Relaxed structures: YCuO2

Biaxial strain was applied to YCuO2 in the (0001) plane. Positive strain is tensile. Indices refer to the conventional cell of the ordered crystal (R-3m). The atoms and the rest of the lattice relaxed, so that the only stress is the imposed one.

YCuO2 (R-3m), relaxed in WC (SIESTA):
{"group": "R-3m", "cell": {"a": 3.515, "c": 17.008}, "sites": [["Cu", "3a", 0, 0, 0], ["O", "6c", 0, 0, 0.1069], ["Y", "3b", 0, 0, 0.5]]}

YCuO2 (R-3m), +0.8% biaxial strain in the (0001) plane, relaxed in PBEsol (VASP):
{"group": "R-3m", "cell": {"a": 3.54, "c": 16.844}, "sites": [["Cu", "3a", 0, 0, 0], ["O", "6c", 0, 0, 0.1072], ["Y", "3b", 0, 0, 0.5]]}

YCuO2 (R-3m), +0.8% biaxial strain in the (0001) plane, relaxed in WC (SIESTA):
{"group": "R-3m", "cell": {"a": 3.543, "c": 16.92}, "sites": [["Cu", "3a", 0, 0, 0], ["O", "6c", 0, 0, 0.1074], ["Y", "3b", 0, 0, 0.5]]}

YCuO2 (R-3m), +1.6% biaxial strain in the (0001) plane, relaxed in PBEsol (VASP):
{"group": "R-3m", "cell": {"a": 3.568, "c": 16.757}, "sites": [["Cu", "3a", 0, 0, 0], ["O", "6c", 0, 0, 0.1077], ["Y", "3b", 0, 0, 0.5]]}

YCuO2 (R-3m), +1.6% biaxial strain in the (0001) plane, relaxed in WC (SIESTA):
{"group": "R-3m", "cell": {"a": 3.572, "c": 16.831}, "sites": [["Cu", "3a", 0, 0, 0], ["O", "6c", 0, 0, 0.1079], ["Y", "3b", 0, 0, 0.5]]}

YCuO2 (R-3m), +2.4% biaxial strain in the (0001) plane, relaxed in PBEsol (VASP):
{"group": "R-3m", "cell": {"a": 3.596, "c": 16.67}, "sites": [["Cu", "3a", 0, 0, 0], ["O", "6c", 0, 0, 0.1082], ["Y", "3b", 0, 0, 0.5]]}

YCuO2 (R-3m), +2.4% biaxial strain in the (0001) plane, relaxed in WC (SIESTA):
{"group": "R-3m", "cell": {"a": 3.6, "c": 16.743}, "sites": [["Cu", "3a", 0, 0, 0], ["O", "6c", 0, 0, 0.1084], ["Y", "3b", 0, 0, 0.5]]}

YCuO2 (R-3m), +2.4% biaxial strain in the (0001) plane, other dimensions held, relaxed in PBEsol (VASP):
{"group": "R-3m", "cell": {"a": 3.596, "c": 16.933}, "sites": [["Cu", "3a", 0, 0, 0], ["O", "6c", 0, 0, 0.1075], ["Y", "3b", 0, 0, 0.5]]}

YCuO2 (R-3m), +2.4% biaxial strain in the (0001) plane, other dimensions held, relaxed in WC (SIESTA):
{"group": "R-3m", "cell": {"a": 3.6, "c": 17.008}, "sites": [["Cu", "3a", 0, 0, 0], ["O", "6c", 0, 0, 0.1077], ["Y", "3b", 0, 0, 0.5]]}
